Sc3Au2Cu (P4/mmm)

The starting structure is a calculated one from the Alexandria database (agm002354384).

Method
We optimised the atoms and lattice with plane-wave r2SCAN in our DFT code, keeping the symmetry. We then ran the hybrid HSE06 (our DFT code) on the result. For comparison we relaxed it with PBEsol (our DFT code) and the machine-learned potential SevenNet-0.

Computing times, on virtual CPUs of a shared AMD EPYC server
Method | k-points | One run
r2SCAN (our DFT code) | 11×11×4 | 44 s on 1 CPU
r2SCAN (VASP) | 11×11×4 | not given
PBEsol (our DFT code) | 11×11×4 | 29 s on 1 CPU
r2SCAN+rVV10+SOC (our DFT code) | 11×11×4 | 76 s on 2 CPUs
TM (VASP) | 11×11×4 | not given
HSE06 (our DFT code) | 10×10×4 | 1.9 min on 6 CPUs
HSE12s (our DFT code) | 10×10×4 | 64 s on 6 CPUs
SevenNet-0 | n/a | under 1 s on 1 CPU
One run is the wall time to compute the 6-atom cell from scratch, at fixed geometry with those k-points, plus any analysis of its bands, orbitals and charges, which differs between methods.

HSE06 tends to make a metal's bands too wide and its moments too large, so a GGA is often nearer to measurement. The density of states is a broadened average over interpolated bands, and can be 20% or more from the value at the Fermi level itself.

Properties
Property | r2SCAN | HSE06 | PBEsol | SevenNet-0
Formation energy (eV/atom) | −0.682 | n/a | −0.641 | −0.654
Volume per atom (Å³) | 18.58 | n/a | 18.13 | 18.98
Bulk modulus (GPa) | n/a | n/a | 110 | 97
Density of states at E_F (states/eV per atom) | 0.64 | 0.50 | 0.75 | n/a
Shear modulus (GPa) | n/a | n/a | 41 | 15
Debye temperature from elasticity (K) | n/a | n/a | 272 | 166
Highest phonon at Γ (cm⁻¹) | n/a | n/a | 229 | 166

It has no band gap in r2SCAN. It has none in HSE06 or HSE12s either.

Stability
At 0 K, PBEsol finds no imaginary vibration at the zone centre, though SevenNet-0 finds a vibration that is very soft or unstable.

Structure
data_Sc3Au2Cu
_symmetry_space_group_name_H-M 'P4/mmm'
_symmetry_Int_Tables_number 123
_cell_length_a 3.338
_cell_length_b 3.338
_cell_length_c 10.006
_cell_angle_alpha 90
_cell_angle_beta 90
_cell_angle_gamma 90
loop_
_atom_site_label
_atom_site_fract_x
_atom_site_fract_y
_atom_site_fract_z
Sc1 0 0 0
Sc2 0 0 0.3427
Cu1 0.5 0.5 0.5
Au1 0.5 0.5 0.1719